Relaxed structures: TaW3

Films of TaW3 with (110) faces were cut to different thicknesses. Each has the bulk's composition, and bare surfaces. The in-plane lattice was held at the bulk's, and all atoms relaxed.

The (110) surface of TaW3 (Fm-3m), 4.5 Å film, relaxed in PBEsol (VASP):
8
Lattice="4.4982 0 0 0 6.3614 0 0 0 15.2491" pbc="T T F"
Ta 2.249 3.181 6.449
W 0 1.506 6.58
W 0 4.855 6.58
W 2.249 0 6.701
W 0 3.181 8.548
W 2.249 1.675 8.669
W 2.249 4.687 8.669
Ta 0 0 8.8

The (110) surface of TaW3 (Fm-3m), 6.7 Å film, relaxed in PBEsol (VASP):
12
Lattice="4.4982 0 0 0 6.3614 0 0 0 17.4983" pbc="T T F"
Ta 2.249 3.181 6.476
W 2.249 0 6.608
W 0 1.566 6.563
W 0 4.796 6.563
Ta 0 0 8.749
W 2.249 1.612 8.749
W 0 3.181 8.749
W 2.249 4.749 8.749
W 2.249 0 10.89
W 0 1.566 10.935
W 0 4.796 10.935
Ta 2.249 3.181 11.022

The (110) surface of TaW3 (Fm-3m), 9.0 Å film, relaxed in PBEsol (VASP):
16
Lattice="4.4982 0 0 0 6.3614 0 0 0 19.7474" pbc="T T F"
Ta 2.249 3.181 6.494
W 2.249 0 6.624
W 0 1.567 6.573
W 0 4.794 6.573
W 2.249 1.597 8.746
W 0 3.181 8.721
W 2.249 4.764 8.746
Ta 0 0 8.767
W 2.249 0 11.027
W 0 1.583 11.001
Ta 2.249 3.181 10.98
W 0 4.778 11.001
W 0 3.181 13.124
W 2.249 1.613 13.175
W 2.249 4.748 13.175
Ta 0 0 13.254
